Relaxed structures: WO2

One point defect at a time was put into WO2: O vacancy; W vacancy. The perfect cell has 24 atoms. Its lattice was held, and the atoms relaxed.

A neutral O vacancy in WO2 (Cmcm), 24-atom cell, relaxed in PBEsol (VASP):
23
Lattice="-4.8029 0 4.7672 -4.8029 0 -4.7672 0 -5.0661 -4.7672" pbc="T T T"
O -6.002 -2.537 -5.041
O -3.602 -2.375 -4.985
W -4.704 -3.737 -3.888
W -0.208 -3.766 -3.589
O -6.004 -4.879 -2.601
O -8.465 -2.538 -2.6
O -6.004 -2.536 -2.601
O -3.542 -2.538 -2.603
O -6.004 -0.195 -2.601
O -3.605 -0.002 -2.538
W -2.194 -3.766 -1.613
W -7.303 -3.737 -1.315
W -4.711 -1.344 -1.324
O -3.602 -2.691 -0.218
O -6.005 -2.537 -0.161
O -8.405 -0.005 -0.218
O -5.937 -0.004 -0.22
O -3.602 -0.013 -0.218
O -1.267 -0.004 -0.215
W -2.493 -1.344 0.888
W -7.001 -1.303 1.174
O -3.599 -0.002 2.102
W -5.006 -1.303 3.158

A neutral W vacancy in WO2 (Cmcm), 24-atom cell, relaxed in PBEsol (VASP):
{"group": "Fmm2", "cell": {"a": 9.534, "b": 10.132, "c": 9.606}, "sites": [["O", "16e", 0.1212, 0.1208, 0.1512], ["O", "16e", 0.1213, 0.1207, 0.3934], ["O", "16e", 0.1397, 0.1406, 0.6322], ["O", "16e", 0.14, 0.1402, 0.9122], ["W", "4a", 0, 0, 0.2723], ["W", "8b", 0.25, 0.25, 0.2722], ["W", "8c", 0, 0.2497, 0.0218], ["W", "8d", 0.2498, 0, 0.5226]]}
